Orthorhombic WSnS4 from first principles

The starting structure is that of WTe2 (Pmn2_1), with Te replaced by S and half of the W replaced by Sn in one ordered arrangement.

The geometry is from rev-vdW-DF2 (VASP, 450 eV cutoff) under symmetry constraints.

Computing times, on virtual CPUs of a shared server
Method | k-points | One run
rev-vdW-DF2 (VASP) | 10×5×3 | 2.8 min on 6 CPUs
r2SCAN+rVV10 (VASP) | 10×5×3 | 5.5 min on 4 CPUs
One run is the wall time to compute the 12-atom cell from scratch, at fixed geometry with those k-points, plus any analysis of its bands, orbitals and charges, which differs between methods.

A machine-learned potential finds that this structure, once disturbed, distorts and gains at least 30 meV per atom. The density of states is a broadened average over interpolated bands, and can be 20% or more from the value at the Fermi level itself. The formation energy's elemental references include the S8 molecule.

The crystal is orthorhombic (Pmn21). Its primitive cell in fractional coordinates:
a, b, c = 3.45, 6.586, 11.359 Å; α, β, γ = 90°, 90°, 90°
S 0.5 0.7565 0.8871
S 0 0.2435 0.3871
S 0.5 0.8122 0.3791
S 0 0.1878 0.8791
S 0 0.933 0.6328
S 0.5 0.067 0.1328
S 0 0.6113 0.1333
S 0.5 0.3887 0.6333
Sn 0.5 0.4003 0.9924
Sn 0 0.5997 0.4924
W 0.5 0.102 0.5206
W 0 0.898 0.0206

Property | rev-vdW-DF2
Formation energy (eV/atom) | −0.535
Volume per atom (Å³) | 21.51
Density of states within 0.4 eV of E_F (states/eV per atom) | 0.33

It has no band gap in rev-vdW-DF2, and the states at the Fermi level are mainly W d and S p.